Relaxed structures: Al2Cu

In Al2Cu, every Al atom was replaced by Mg or In. Each began in the structure of Al2Cu, and the atoms and the lattice relaxed within its symmetry.

Al2Cu (P-3m1), relaxed in r2SCAN (VASP):
{"group": "P-3m1", "cell": {"a": 2.75, "c": 13.106}, "sites": [["Al", "2c", 0, 0, 0.2287], ["Al", "2d", "1/3", "2/3", 0.4091], ["Cu", "2d", "1/3", "2/3", 0.9241]]}

Al2Cu (P-3m1), relaxed in PBEsol (VASP):
{"group": "P-3m1", "cell": {"a": 2.757, "c": 13.136}, "sites": [["Al", "2c", 0, 0, 0.2268], ["Al", "2d", "1/3", "2/3", 0.4083], ["Cu", "2d", "1/3", "2/3", 0.925]]}

Al2Cu (P-3m1), relaxed in LDA (GPAW):
{"group": "P-3m1", "cell": {"a": 2.736, "c": 12.992}, "sites": [["Al", "2c", 0, 0, 0.2256], ["Al", "2d", "1/3", "2/3", 0.4079], ["Cu", "2d", "1/3", "2/3", 0.9255]]}

Al2Cu (P-3m1), relaxed in MS1 (VASP):
{"group": "P-3m1", "cell": {"a": 2.76, "c": 13.148}, "sites": [["Al", "2c", 0, 0, 0.2257], ["Al", "2d", "1/3", "2/3", 0.4079], ["Cu", "2d", "1/3", "2/3", 0.9248]]}

Mg2Cu (P-3m1), unstable to distortion according to a learned potential, relaxed in r2SCAN (VASP):
{"group": "P-3m1", "cell": {"a": 3.027, "c": 13.83}, "sites": [["Cu", "2d", "1/3", "2/3", 0.9369], ["Mg", "2c", 0, 0, 0.2121], ["Mg", "2d", "1/3", "2/3", 0.4049]]}

Mg2Cu (P-3m1), unstable to distortion according to a learned potential, relaxed in PBEsol (VASP):
{"group": "P-3m1", "cell": {"a": 3.026, "c": 13.8}, "sites": [["Cu", "2d", "1/3", "2/3", 0.9372], ["Mg", "2c", 0, 0, 0.2109], ["Mg", "2d", "1/3", "2/3", 0.4044]]}

Mg2Cu (P-3m1), unstable to distortion according to a learned potential, relaxed in LDA (GPAW):
{"group": "P-3m1", "cell": {"a": 2.985, "c": 13.58}, "sites": [["Cu", "2d", "1/3", "2/3", 0.9372], ["Mg", "2c", 0, 0, 0.2101], ["Mg", "2d", "1/3", "2/3", 0.4041]]}

Mg2Cu (P-3m1), unstable to distortion according to a learned potential, relaxed in MS1 (VASP):
{"group": "P-3m1", "cell": {"a": 3.048, "c": 13.793}, "sites": [["Cu", "2d", "1/3", "2/3", 0.9378], ["Mg", "2c", 0, 0, 0.209], ["Mg", "2d", "1/3", "2/3", 0.4034]]}

In2Cu (P-3m1), unstable to distortion according to a learned potential, relaxed in r2SCAN (VASP):
{"group": "P-3m1", "cell": {"a": 3.249, "c": 13.853}, "sites": [["Cu", "2d", "1/3", "2/3", 0.9437], ["In", "2c", 0, 0, 0.1986], ["In", "2d", "1/3", "2/3", 0.3982]]}

In2Cu (P-3m1), unstable to distortion according to a learned potential, relaxed in PBEsol (VASP):
{"group": "P-3m1", "cell": {"a": 3.214, "c": 13.793}, "sites": [["Cu", "2d", "1/3", "2/3", 0.9429], ["In", "2c", 0, 0, 0.2], ["In", "2d", "1/3", "2/3", 0.3987]]}

In2Cu (P-3m1), unstable to distortion according to a learned potential, relaxed in LDA (GPAW):
{"group": "P-3m1", "cell": {"a": 3.177, "c": 13.498}, "sites": [["Cu", "2d", "1/3", "2/3", 0.9427], ["In", "2c", 0, 0, 0.1995], ["In", "2d", "1/3", "2/3", 0.3988]]}

In2Cu (P-3m1), unstable to distortion according to a learned potential, relaxed in MS1 (VASP):
{"group": "P-3m1", "cell": {"a": 3.215, "c": 13.829}, "sites": [["Cu", "2d", "1/3", "2/3", 0.9427], ["In", "2c", 0, 0, 0.1999], ["In", "2d", "1/3", "2/3", 0.3988]]}

Mg2Cu (P-3m1), held on the lattice of Al2Cu, relaxed in r2SCAN (VASP):
{"group": "P-3m1", "cell": {"a": 2.75, "c": 13.107}, "sites": [["Cu", "2d", "1/3", "2/3", 0.9301], ["Mg", "2c", 0, 0, 0.2227], ["Mg", "2d", "1/3", "2/3", 0.4078]]}

Mg2Cu (P-3m1), held on the lattice of Al2Cu, relaxed in PBEsol (VASP):
{"group": "P-3m1", "cell": {"a": 2.757, "c": 13.136}, "sites": [["Cu", "2d", "1/3", "2/3", 0.9307], ["Mg", "2c", 0, 0, 0.2221], ["Mg", "2d", "1/3", "2/3", 0.4075]]}

Mg2Cu (P-3m1), held on the lattice of Al2Cu, relaxed in LDA (GPAW):
{"group": "P-3m1", "cell": {"a": 2.736, "c": 12.992}, "sites": [["Cu", "2d", "1/3", "2/3", 0.9307], ["Mg", "2c", 0, 0, 0.2215], ["Mg", "2d", "1/3", "2/3", 0.4074]]}

Mg2Cu (P-3m1), held on the lattice of Al2Cu, relaxed in MS1 (VASP):
{"group": "P-3m1", "cell": {"a": 2.76, "c": 13.149}, "sites": [["Cu", "2d", "1/3", "2/3", 0.9306], ["Mg", "2c", 0, 0, 0.2214], ["Mg", "2d", "1/3", "2/3", 0.4072]]}
